Relaxed structures: CuSbSnS4

In CuSbSnS4, one Sb atom in 4 was replaced by P, Hg or Pb. All runs used one cell of 28 atoms, in which the atoms and the lattice relaxed.

CuSbSnS4 (Imma), relaxed in PBEsol:
{"group": "Imma", "cell": {"a": 7.428, "b": 7.635, "c": 10.51}, "sites": [["Cu", "4e", 0, 0.25, 0.6294], ["S", "8h", 0, 0.0071, 0.7529], ["S", "8i", 0.2447, 0.25, 0.9915], ["Sb", "4c", 0.25, 0.25, 0.25], ["Sn", "4a", 0, 0, 0]]}

CuSbSnS4 (Imma), relaxed in HISS:
{"group": "Imma", "cell": {"a": 7.567, "b": 7.594, "c": 10.614}, "sites": [["Cu", "4e", 0, 0.25, 0.6355], ["S", "8h", 0, 0.0024, 0.7626], ["S", "8i", 0.2336, 0.25, 0.9939], ["Sb", "4c", 0.25, 0.25, 0.25], ["Sn", "4a", 0, 0, 0]]}

CuSbSnS4 (Imma), relaxed in HSE06:
{"group": "Imma", "cell": {"a": 7.585, "b": 7.648, "c": 10.637}, "sites": [["Cu", "4e", 0, 0.25, 0.635], ["S", "8h", 0, 0.0029, 0.7607], ["S", "8i", 0.2355, 0.25, 0.9932], ["Sb", "4c", 0.25, 0.25, 0.25], ["Sn", "4a", 0, 0, 0]]}

P substituting for Sb in CuSbSnS4 (Imma), 1 in 4, relaxed in PBEsol:
28
Lattice="-7.3848 -0.0004 0.043 -0.0004 -7.5633 -0.0017 -0.0613 0.0024 10.3891" pbc="T T T"
S -5.538 -5.704 0.121
S -5.497 -1.845 0.124
S -1.755 -5.706 0.151
Sn -7.28 -3.794 0.156
Cu -3.665 -5.702 1.407
S -3.812 -3.755 2.544
Sb -1.867 -2.048 2.6
P -5.561 -1.582 2.634
S -7.221 -0.06 2.637
S -3.895 -0.059 2.618
S -7.303 -3.754 2.704
Cu -0.06 -5.7 3.798
S -5.573 -5.702 5.127
S -1.969 -5.703 5.055
Sn -3.828 -3.794 5.091
S -5.616 -1.84 5.121
Sn -3.747 -0.047 5.235
S -1.965 -1.951 5.301
Cu -7.405 -1.895 6.53
S -3.777 -3.684 7.72
Sb -5.587 -5.635 7.817
Sb -1.894 -5.634 7.798
S -3.74 -0.05 7.808
S -0.049 -0.049 7.786
S -7.397 -3.685 7.914
Cu -3.771 -1.897 9.105
S -1.824 -1.951 10.29
Sn -7.421 -0.05 10.404

P substituting for Sb in CuSbSnS4 (Imma), 1 in 4, relaxed in r2SCAN (doubtful: this method may have relaxed the cell to another structure than the given one):
28
Lattice="-7.4696 -0.0183 0.0392 -0.0191 -7.6468 -0.0754 -0.0558 0.1035 10.5475" pbc="T T T"
S -1.731 -5.857 0.11
S -5.618 -5.796 0.051
Sn -7.336 -3.874 0.075
Cu -3.707 -5.779 1.38
Sb -1.945 -2.146 2.506
S -7.49 -3.815 2.61
S -3.824 -3.829 2.575
S -4.007 -7.621 2.743
S -7.334 0.006 2.72
P -5.706 -1.351 2.932
Cu -0.046 -5.679 3.827
S -1.956 -5.71 5.15
Sn -3.797 -3.807 5.107
S -5.588 -5.669 5.159
S -5.654 -1.715 5.165
S -1.998 -1.915 5.304
Sn -3.686 0.043 5.368
Cu -0.084 -1.824 6.58
S -3.873 -3.663 7.705
Sb -5.674 -5.575 7.838
Sb -1.925 -5.695 7.915
S -3.77 0.004 7.89
S -0.083 0.037 7.921
S -7.516 -3.709 7.971
Cu -3.849 -1.897 9.14
S -1.831 -1.95 10.391
S -5.658 -1.863 10.538
Sn -7.431 -0.043 10.54

Hg substituting for Sb in CuSbSnS4 (Imma), 1 in 4, relaxed in PBEsol:
{"group": "P2/m", "cell": {"a": 7.404, "b": 7.59, "c": 10.469, "beta": 90.3}, "sites": [["Cu", "2m", 0.2565, 0, 0.6205], ["Cu", "2n", 0.2433, 0.5, 0.8876], ["Hg", "1d", 0.5, 0, 0], ["S", "2m", 0.0008, 0, 0.2561], ["S", "2m", 0.4886, 0, 0.2563], ["S", "2n", 0.0065, 0.5, 0.2429], ["S", "2n", 0.4972, 0.5, 0.2404], ["S", "4o", 0.2482, 0.2518, 0.0039], ["S", "4o", 0.2495, 0.2432, 0.4967], ["Sb", "1a", 0, 0, 0], ["Sb", "1f", 0, 0.5, 0.5], ["Sb", "1h", 0.5, 0.5, 0.5], ["Sn", "4o", 0.2509, 0.2492, 0.2478]]}

Hg substituting for Sb in CuSbSnS4 (Imma), 1 in 4, relaxed in r2SCAN:
{"group": "P2/m", "cell": {"a": 7.478, "b": 7.628, "c": 10.572, "beta": 90.32}, "sites": [["Cu", "2m", 0.2566, 0, 0.6194], ["Cu", "2n", 0.2398, 0.5, 0.89], ["Hg", "1d", 0.5, 0, 0], ["S", "2m", 0.0032, 0, 0.2548], ["S", "2m", 0.4868, 0, 0.2562], ["S", "2n", 0.0098, 0.5, 0.2437], ["S", "2n", 0.4944, 0.5, 0.2413], ["S", "4o", 0.2468, 0.2513, 0.0064], ["S", "4o", 0.2495, 0.2438, 0.4939], ["Sb", "1a", 0, 0, 0], ["Sb", "1f", 0, 0.5, 0.5], ["Sb", "1h", 0.5, 0.5, 0.5], ["Sn", "4o", 0.2516, 0.249, 0.2479]]}

Pb substituting for Sb in CuSbSnS4 (Imma), 1 in 4, relaxed in PBEsol:
{"group": "P2/m", "cell": {"a": 7.42, "b": 7.648, "c": 10.555, "beta": 90.33}, "sites": [["Cu", "2m", 0.2508, 0, 0.6189], ["Cu", "2n", 0.2484, 0.5, 0.88], ["Pb", "1d", 0.5, 0, 0], ["S", "2m", 0.0018, 0, 0.2569], ["S", "2m", 0.488, 0, 0.2667], ["S", "2n", 0.0038, 0.5, 0.2454], ["S", "2n", 0.4943, 0.5, 0.2419], ["S", "4o", 0.239, 0.2626, 0.0064], ["S", "4o", 0.2479, 0.2444, 0.4973], ["Sb", "1a", 0, 0, 0], ["Sb", "1f", 0, 0.5, 0.5], ["Sb", "1h", 0.5, 0.5, 0.5], ["Sn", "4o", 0.2486, 0.2499, 0.2505]]}

Pb substituting for Sb in CuSbSnS4 (Imma), 1 in 4, relaxed in r2SCAN:
{"group": "P2/m", "cell": {"a": 7.498, "b": 7.698, "c": 10.643, "beta": 90.47}, "sites": [["Cu", "2m", 0.2516, 0, 0.6167], ["Cu", "2n", 0.2455, 0.5, 0.8831], ["Pb", "1d", 0.5, 0, 0], ["S", "2m", 0.004, 0, 0.2563], ["S", "2m", 0.484, 0, 0.2673], ["S", "2n", 0.0069, 0.5, 0.2461], ["S", "2n", 0.4912, 0.5, 0.2423], ["S", "4o", 0.2377, 0.2619, 0.0096], ["S", "4o", 0.2478, 0.2456, 0.4946], ["Sb", "1a", 0, 0, 0], ["Sb", "1f", 0, 0.5, 0.5], ["Sb", "1h", 0.5, 0.5, 0.5], ["Sn", "4o", 0.2486, 0.2497, 0.2505]]}

Pb substituting for Sb in CuSbSnS4 (Imma), 1 in 4, relaxed in HSE06:
{"group": "P2/m", "cell": {"a": 7.552, "b": 7.651, "c": 10.727, "beta": 90.95}, "sites": [["Cu", "2m", 0.2529, 0, 0.6155], ["Cu", "2n", 0.2424, 0.5, 0.8859], ["Pb", "1d", 0.5, 0, 0], ["S", "2m", 0.0054, 0, 0.2521], ["S", "2m", 0.4767, 0, 0.2663], ["S", "2n", 0.011, 0.5, 0.2483], ["S", "2n", 0.4854, 0.5, 0.2446], ["S", "4o", 0.2328, 0.2597, 0.0152], ["S", "4o", 0.248, 0.2474, 0.4897], ["Sb", "1a", 0, 0, 0], ["Sb", "1f", 0, 0.5, 0.5], ["Sb", "1h", 0.5, 0.5, 0.5], ["Sn", "4o", 0.2474, 0.2497, 0.2514]]}
